Relaxed structures: ScGe2SbTe5

The amount of Bi in ScGe2SbTe5 was varied, by putting it in place of one Te atom (next to 3 Sb) in cells of 36 and 9 atoms. In each cell the atoms and the lattice relaxed.

Bi substituting for Te (next to 3 Sb) in ScGe2SbTe5 (P3m1), 5% Bi, relaxed in rev-vdW-DF2 (VASP):
{"group": "P3m1", "cell": {"a": 8.395, "c": 17.223}, "sites": [["Bi", "1a", 0, 0, 0.4407], ["Ge", "1a", 0, 0, 0.1057], ["Ge", "1b", "1/3", "2/3", 0.8992], ["Ge", "3d", 0.0049, 0.5024, 0.106], ["Ge", "3d", 0.3353, 0.1676, 0.8984], ["Sb", "1c", "2/3", "1/3", 0.3254], ["Sb", "3d", 0.162, 0.3241, 0.331], ["Sc", "1c", "2/3", "1/3", 0.6811], ["Sc", "3d", 0.167, 0.334, 0.6812], ["Te", "1a", 0, 0, 0.7819], ["Te", "1b", "1/3", "2/3", 0.1937], ["Te", "1b", "1/3", "2/3", 0.589], ["Te", "1c", "2/3", "1/3", 0.9892], ["Te", "3d", 0.0005, 0.5002, 0.4252], ["Te", "3d", 0.1666, 0.3333, 0.9898], ["Te", "3d", 0.3333, 0.1666, 0.5891], ["Te", "3d", 0.3335, 0.1667, 0.1955], ["Te", "3d", 0.5004, 0.0008, 0.7819]]}

Bi substituting for Te (next to 3 Sb) in ScGe2SbTe5 (P3m1), 20% Bi, relaxed in rev-vdW-DF2 (VASP):
9
Lattice="2.0901 -3.6201 0 2.0901 3.6201 0 0 0 17.5284" pbc="T T T"
Ge 2.09 -1.207 1.9
Te 2.09 1.207 3.373
Sb 0 0 5.899
Bi 2.09 -1.207 7.617
Te 2.09 1.207 10.279
Sc 0 0 11.921
Te 2.09 -1.207 13.61
Ge 2.09 1.207 15.761
Te 0 0 17.281
